Crystal record: Zr6AlO (R-3)

The starting structure is a calculated one from the Alexandria database (agm003762631).

We optimised the atoms and lattice with plane-wave r2SCAN in our DFT code, keeping the symmetry. For comparison we relaxed it with the hybrid HSE06 (our DFT code).

Computing times, on virtual CPUs of a shared AMD EPYC server
Method | k-points | One run
r2SCAN (our DFT code) | 8×8×8 | 78 s on 1 CPU
mBEEF (VASP) | 8×8×8 | not given
r2SCAN+D3(BJ) (our DFT code) | 8×8×8 | 63 s on 2 CPUs
HSE06 (our DFT code) | 7×7×7 | 43 s on 8 CPUs
One run is the wall time to compute the 8-atom cell from scratch, at fixed geometry with those k-points, plus any analysis of its bands, orbitals and charges, which differs between methods.

The resistivity is only the part that phonons cause in a perfect, ordered crystal, by the Boltzmann equation with harmonic phonons and no thermal expansion. In tests, half of 74 compounds measured 1.1 to 2 times r2SCAN's value, or 1.2 to 2.1 times PBEsol's, in part from their defects. A quarter measured more, carbides often several times as much, and a few about a third less than was computed. Oxides are less sure: in IrO₂, both functionals give only about a quarter of a clean crystal's value. With a mean free path under about 3 nm a real metal's resistivity begins to saturate. That is left out, and may be why PBEsol puts titanium's and vanadium's about 25% high. Vanadium's is 60% high in r2SCAN, which makes its coupling too strong. The mean over directions is the inverse of the mean conductivity, and is near a polycrystal's value. HSE06 tends to make a metal's bands too wide and its moments too large, so a GGA is often nearer to measurement.

Method | Formation energy (eV/atom) | Volume per atom (Å³) | Resistivity from phonons at 300 K (mean over directions), in μΩ cm
r2SCAN | −0.838 | 19.83 | 106
HSE06 | −0.797 | 19.75 | n/a

It has no band gap in r2SCAN, and the states at the Fermi level are mainly Zr d. It has none in HSE06 either.

At 0 K, r2SCAN finds no imaginary vibration in a supercell of 64 atoms.

The crystal is trigonal (R-3). Its primitive cell in POSCAR format:
Zr6AlO
1.0
4.2387 2.4472 2.5485
-4.2387 2.4472 2.5485
0 -4.8944 2.5485
O Al Zr
1 1 6
Direct
0.5 0.5 0.5
0 0 0
0.264 0.5899 0.159
0.736 0.4101 0.841
0.5899 0.159 0.264
0.4101 0.841 0.736
0.159 0.264 0.5899
0.841 0.736 0.4101